Computed properties of SnHgS2 (P-1)

The starting structure is a calculated one from the Alexandria database (agm003138908).

How was it computed?
Structure relaxed by r2SCAN in our DFT code. Also run on that structure: the hybrid HISS (our DFT code). Relaxed separately: PBEsol (our DFT code).

Computing times, on virtual CPUs of a shared AMD EPYC server
Method | k-points | One run
r2SCAN (our DFT code) | 10×7×4 | 85 s on 2 CPUs
r2SCAN (VASP) | 10×7×4 | not given
PBEsol (our DFT code) | 10×7×4 | 1.9 min on 1 CPU
TM (VASP) | 10×7×4 | not given
r2SCAN (our DFT code, second run) | 10×7×4 | 65 s on 2 CPUs
HSE06 (our DFT code) | 10×7×4 | 97 s on 8 CPUs
HISS (our DFT code) | 10×7×4 | 87 s on 8 CPUs
One run is the wall time to compute the 8-atom cell from scratch, at fixed geometry with those k-points, plus any analysis of its bands, orbitals and charges, which differs between methods.

The formation energy's elemental references include the S8 molecule. HISS tends to make a metal's bands too wide and its moments too large, so a GGA is often nearer to measurement. HISS is a doubly range-separated hybrid on PBE, with exact exchange only at middle range. The density of states is a broadened average over interpolated bands, and can be 20% or more from the value at the Fermi level itself.

Where are the atoms?
data_SnHgS2
_symmetry_space_group_name_H-M 'P-1'
_symmetry_Int_Tables_number 2
_cell_length_a 3.836
_cell_length_b 5.342
_cell_length_c 9.78
_cell_angle_alpha 76.14
_cell_angle_beta 83.96
_cell_angle_gamma 88.2
loop_
_atom_site_label
_atom_site_fract_x
_atom_site_fract_y
_atom_site_fract_z
S1 0.7724 0.2959 0.3966
S2 0.3261 0.8636 0.1953
Sn1 0.2168 0.2026 0.6079
Hg1 0.1321 0.2895 0.0724

What does the calculation predict?
Formation energy (eV/atom): r2SCAN gives −0.309, PBEsol gives −0.284
Volume per atom (Å³): r2SCAN gives 24.19, PBEsol gives 23.17
Bulk modulus (GPa): PBEsol gives 42
Density of states at E_F (states/eV per atom): r2SCAN gives 0.32, PBEsol gives 0.35, HISS gives 0.24
Shear modulus (GPa): PBEsol gives 17
Debye temperature from elasticity (K): PBEsol gives 186
Highest phonon at Γ (cm⁻¹): PBEsol gives 291

It has no band gap in r2SCAN, and the states at the Fermi level are mainly S p and Sn s. It has none in HSE06 or HISS either.

What is known of its stability?
At 0 K, PBEsol finds no imaginary vibration at the zone centre. The machine-learned potential SevenNet-0 relaxes the crystal into a higher symmetry, or very nearly so.